Relaxed structures: Hf3Co2Cu

In Hf3Co2Cu, one Cu atom in 4 was replaced by Fe, Pd or Cd. All runs used one cell of 24 atoms, in which the atoms and the lattice relaxed.

Hf3Co2Cu (P4/mmm), relaxed in PBEsol:
{"group": "P4/mmm", "cell": {"a": 3.143, "c": 9.39}, "sites": [["Co", "2h", 0.5, 0.5, 0.1623], ["Cu", "1d", 0.5, 0.5, 0.5], ["Hf", "1a", 0, 0, 0], ["Hf", "2g", 0, 0, 0.3251]]}

Fe substituting for Cu in Hf3Co2Cu (P4/mmm), 1 in 4, spin-polarized, relaxed in r2SCAN:
{"group": "I4/mmm", "cell": {"a": 6.353, "c": 19.17}, "sites": [["Co", "4e", 0, 0, 0.1673], ["Co", "4e", 0, 0, 0.3325], ["Co", "8g", 0, 0.5, 0.1671], ["Cu", "2a", 0, 0, 0], ["Cu", "4c", 0, 0.5, 0], ["Fe", "2b", 0, 0, 0.5], ["Hf", "8f", 0.25, 0.25, 0.25], ["Hf", "16m", 0.2482, 0.2482, 0.4154]]}

Fe substituting for Cu in Hf3Co2Cu (P4/mmm), 1 in 4, spin-polarized, relaxed in PBEsol:
{"group": "I4/mmm", "cell": {"a": 6.266, "c": 18.799}, "sites": [["Co", "4e", 0, 0, 0.17], ["Co", "4e", 0, 0, 0.3314], ["Co", "8g", 0, 0.5, 0.1683], ["Cu", "2a", 0, 0, 0], ["Cu", "4c", 0, 0.5, 0], ["Fe", "2b", 0, 0, 0.5], ["Hf", "8f", 0.25, 0.25, 0.25], ["Hf", "16m", 0.2478, 0.2478, 0.414]]}

Pd substituting for Cu in Hf3Co2Cu (P4/mmm), 1 in 4, spin-polarized, relaxed in r2SCAN:
{"group": "I4/mmm", "cell": {"a": 6.381, "c": 19.259}, "sites": [["Co", "4e", 0, 0, 0.1683], ["Co", "4e", 0, 0, 0.3331], ["Co", "8g", 0, 0.5, 0.1669], ["Cu", "2a", 0, 0, 0], ["Cu", "4c", 0, 0.5, 0], ["Hf", "8f", 0.25, 0.25, 0.25], ["Hf", "16m", 0.2469, 0.2469, 0.0866], ["Pd", "2b", 0, 0, 0.5]]}

Pd substituting for Cu in Hf3Co2Cu (P4/mmm), 1 in 4, spin-polarized, relaxed in PBEsol:
{"group": "I4/mmm", "cell": {"a": 6.264, "c": 19.11}, "sites": [["Co", "4e", 0, 0, 0.1683], ["Co", "4e", 0, 0, 0.3283], ["Co", "8g", 0, 0.5, 0.1688], ["Cu", "2a", 0, 0, 0], ["Cu", "4c", 0, 0.5, 0], ["Hf", "8f", 0.25, 0.25, 0.25], ["Hf", "16m", 0.2482, 0.2482, 0.089], ["Pd", "2b", 0, 0, 0.5]]}

Cd substituting for Cu in Hf3Co2Cu (P4/mmm), 1 in 4, spin-polarized, relaxed in r2SCAN:
{"group": "I4/mmm", "cell": {"a": 6.399, "c": 19.432}, "sites": [["Cd", "2b", 0, 0, 0.5], ["Co", "4e", 0, 0, 0.1692], ["Co", "4e", 0, 0, 0.3333], ["Co", "8g", 0, 0.5, 0.1684], ["Cu", "2a", 0, 0, 0], ["Cu", "4c", 0, 0.5, 0], ["Hf", "8f", 0.25, 0.25, 0.25], ["Hf", "16m", 0.2442, 0.2442, 0.0883]]}

Cd substituting for Cu in Hf3Co2Cu (P4/mmm), 1 in 4, spin-polarized, relaxed in PBEsol:
{"group": "I4/mmm", "cell": {"a": 6.317, "c": 19.038}, "sites": [["Cd", "2b", 0, 0, 0.5], ["Co", "4e", 0, 0, 0.1707], ["Co", "4e", 0, 0, 0.3316], ["Co", "8g", 0, 0.5, 0.17], ["Cu", "2a", 0, 0, 0], ["Cu", "4c", 0, 0.5, 0], ["Hf", "8f", 0.25, 0.25, 0.25], ["Hf", "16m", 0.2445, 0.2445, 0.0903]]}
